Relaxed structures: CaZn5

In CaZn5, every Zn atom was replaced by Ni, Cu or Pt. Each began in the structure of CaZn5, and the atoms and the lattice relaxed within its symmetry.

CaNi5 (P6/mmm), spin-polarized, relaxed in PBE (VASP):
{"group": "P6/mmm", "cell": {"a": 4.937, "c": 3.938}, "sites": [["Ca", "1a", 0, 0, 0], ["Ni", "2c", "1/3", "2/3", 0], ["Ni", "3g", 0, 0.5, 0.5]]}

CaCu5 (P6/mmm), relaxed in PBE (VASP):
{"group": "P6/mmm", "cell": {"a": 5.133, "c": 4.048}, "sites": [["Ca", "1a", 0, 0, 0], ["Cu", "2c", "1/3", "2/3", 0], ["Cu", "3g", 0, 0.5, 0.5]]}

CaPt5 (P6/mmm), relaxed in PBE (VASP):
{"group": "P6/mmm", "cell": {"a": 5.385, "c": 4.428}, "sites": [["Ca", "1a", 0, 0, 0], ["Pt", "2c", "1/3", "2/3", 0], ["Pt", "3g", 0, 0.5, 0.5]]}

CaNi5 (P6/mmm), held on the lattice of CaZn5, spin-polarized, relaxed in PBE (VASP):
{"group": "P6/mmm", "cell": {"a": 5.409, "c": 4.229}, "sites": [["Ca", "1a", 0, 0, 0], ["Ni", "2c", "1/3", "2/3", 0], ["Ni", "3g", 0, 0.5, 0.5]]}
